Crystal record: Sn2Pb4C3Ge3 (P3m1)

Sn2Pb4C3Ge3 was built from Sn2Si4C3Ge3 (P3m1; itself made from SiGe by substitution) by replacing Si by Pb.

How was it computed?
rev-vdW-DF2: plane-wave DFT (VASP), gave the structure
r2SCAN+rVV10: meta-GGA DFT (VASP), relaxed for itself

Computing times, on virtual CPUs of a shared server
Method | k-points | Work | Runs | Total CPU time
rev-vdW-DF2 (VASP) | 10×10×2 or 11×11×2 | 6 cells of 12 atoms, relaxed | 53 | 38 h
r2SCAN+rVV10 (VASP) | 10×10×2 or 11×11×2 | 2 cells of 12 atoms, relaxed | 10 | 26 h
This crystal was computed as one of a series. A total includes any relaxation, mostly from another method's geometry, and further runs for band edges, spin states, other properties or references, whose cells and meshes can differ.

An atom moved by 1.9 Å as the cell relaxed, so its bonds may not be those that it was built with. A machine-learned potential finds that this structure, once disturbed, distorts and gains at least 88 meV per atom. The density of states is a broadened average over interpolated bands, and can be 20% or more from the value at the Fermi level itself. The formation energy's elemental references include diamond-cubic C.

Where are the atoms?
The crystal is trigonal (P3m1). Its primitive cell in POSCAR format:
Sn2Pb4C3Ge3
1.0
-1.8139 3.1418 0
-1.8139 -3.1418 0
0 0 24.8593
C Pb Ge Sn
3 4 3 2
Direct
0.3333 0.6667 0.094
0.6667 0.3333 0.21
0 0 0.338
0 0 0.0574
0.6667 0.3333 0.3025
0.3333 0.6667 0.6321
0.6667 0.3333 0.849
0.3333 0.6667 0.4962
0.6667 0.3333 0.7232
0 0 0.9422
0.3333 0.6667 0.1808
0 0 0.4246

What does the calculation predict?
Property | rev-vdW-DF2 | r2SCAN+rVV10
Formation energy (eV/atom) | 0.807 | n/a
Volume per atom (Å³) | 23.61 | 23.23
Density of states within 0.4 eV of E_F (states/eV per atom) | 0.33 | 0.29

It has no band gap in rev-vdW-DF2.

What is known of its stability?
In rev-vdW-DF2 it is unstable against its elements.